Relaxed structures: Mn2FePtPd2

A uniaxial stress strained Mn2FePtPd2 along [110]. Positive strain is tensile. The atoms and the rest of the lattice relaxed, so that the only stress is the imposed one.

Mn2FePtPd2 (P4mm), spin-polarized, not the ground state, relaxed in r2SCAN (VASP):
{"group": "P4mm", "cell": {"a": 2.867, "c": 10.668}, "sites": [["Fe", "1a", 0, 0, 0.0002], ["Mn", "1a", 0, 0, 0.3317], ["Mn", "1a", 0, 0, 0.6681], ["Pd", "1b", 0.5, 0.5, 0.5009], ["Pd", "1b", 0.5, 0.5, 0.8382], ["Pt", "1b", 0.5, 0.5, 0.1608]]}

Mn2FePtPd2 (P4mm), spin-polarized, not the ground state, relaxed in PBEsol (VASP):
{"group": "P4mm", "cell": {"a": 2.805, "c": 10.677}, "sites": [["Fe", "1a", 0, 0, 0.9998], ["Mn", "1a", 0, 0, 0.3322], ["Mn", "1a", 0, 0, 0.6682], ["Pd", "1b", 0.5, 0.5, 0.501], ["Pd", "1b", 0.5, 0.5, 0.8359], ["Pt", "1b", 0.5, 0.5, 0.1629]]}

Mn2FePtPd2 (P4mm), spin-polarized, not the ground state, relaxed in r2SCAN+rVV10 (VASP):
{"group": "P4mm", "cell": {"a": 2.856, "c": 10.629}, "sites": [["Fe", "1a", 0, 0, 0], ["Mn", "1a", 0, 0, 0.3317], ["Mn", "1a", 0, 0, 0.6683], ["Pd", "1b", 0.5, 0.5, 0.501], ["Pd", "1b", 0.5, 0.5, 0.838], ["Pt", "1b", 0.5, 0.5, 0.1611]]}

Mn2FePtPd2 (P4mm), -1.5% uniaxial strain along [110], spin-polarized, not the ground state, relaxed in r2SCAN (VASP):
{"group": "Cmm2", "cell": {"a": 3.994, "b": 4.071, "c": 10.747}, "sites": [["Fe", "2a", 0, 0, 0.9997], ["Mn", "2a", 0, 0, 0.3318], ["Mn", "2a", 0, 0, 0.6685], ["Pd", "2b", 0, 0.5, 0.1618], ["Pd", "2b", 0, 0.5, 0.4992], ["Pt", "2b", 0, 0.5, 0.839]]}

Mn2FePtPd2 (P4mm), +1.5% uniaxial strain along [110], spin-polarized, not the ground state, relaxed in r2SCAN (VASP):
{"group": "Cmm2", "cell": {"a": 4.043, "b": 4.116, "c": 10.593}, "sites": [["Fe", "2a", 0, 0, 0.0002], ["Mn", "2a", 0, 0, 0.3316], ["Mn", "2a", 0, 0, 0.6682], ["Pd", "2b", 0, 0.5, 0.5009], ["Pd", "2b", 0, 0.5, 0.8386], ["Pt", "2b", 0, 0.5, 0.1604]]}

Mn2FePtPd2 (P4mm), +3% uniaxial strain along [110], spin-polarized, not the ground state, relaxed in r2SCAN (VASP):
{"group": "Cmm2", "cell": {"a": 4.097, "b": 4.177, "c": 10.38}, "sites": [["Fe", "2a", 0, 0, 0.9998], ["Mn", "2a", 0, 0, 0.3313], ["Mn", "2a", 0, 0, 0.6692], ["Pd", "2b", 0, 0.5, 0.5013], ["Pd", "2b", 0, 0.5, 0.8415], ["Pt", "2b", 0, 0.5, 0.1569]]}

Mn2FePtPd2 (P4mm), +3% uniaxial strain along [110], spin-polarized, not the ground state, relaxed in PBEsol (VASP):
{"group": "Cmm2", "cell": {"a": 3.955, "b": 4.085, "c": 10.506}, "sites": [["Fe", "2a", 0, 0, 0.9998], ["Mn", "2a", 0, 0, 0.3321], ["Mn", "2a", 0, 0, 0.6683], ["Pd", "2b", 0, 0.5, 0.501], ["Pd", "2b", 0, 0.5, 0.836], ["Pt", "2b", 0, 0.5, 0.1627]]}

Mn2FePtPd2 (P4mm), +3% uniaxial strain along [110], spin-polarized, not the ground state, relaxed in r2SCAN+rVV10 (VASP):
{"group": "Cmm2", "cell": {"a": 4.08, "b": 4.161, "c": 10.347}, "sites": [["Fe", "2a", 0, 0, 0.9996], ["Mn", "2a", 0, 0, 0.3318], ["Mn", "2a", 0, 0, 0.6689], ["Pd", "2b", 0, 0.5, 0.5014], ["Pd", "2b", 0, 0.5, 0.8409], ["Pt", "2b", 0, 0.5, 0.1574]]}

Mn2FePtPd2 (P4mm), +3% uniaxial strain along [110], other dimensions held, spin-polarized, not the ground state, relaxed in r2SCAN (VASP):
{"group": "Cmm2", "cell": {"a": 4.055, "b": 4.177, "c": 10.671}, "sites": [["Fe", "2a", 0, 0, 0.0005], ["Mn", "2a", 0, 0, 0.331], ["Mn", "2a", 0, 0, 0.6686], ["Pd", "2b", 0, 0.5, 0.501], ["Pd", "2b", 0, 0.5, 0.8411], ["Pt", "2b", 0, 0.5, 0.1578]]}

Mn2FePtPd2 (P4mm), +3% uniaxial strain along [110], other dimensions held, spin-polarized, not the ground state, relaxed in PBEsol (VASP):
{"group": "Cmm2", "cell": {"a": 3.966, "b": 4.085, "c": 10.678}, "sites": [["Fe", "2a", 0, 0, 0.0002], ["Mn", "2a", 0, 0, 0.3316], ["Mn", "2a", 0, 0, 0.6683], ["Pd", "2b", 0, 0.5, 0.5008], ["Pd", "2b", 0, 0.5, 0.8364], ["Pt", "2b", 0, 0.5, 0.1626]]}
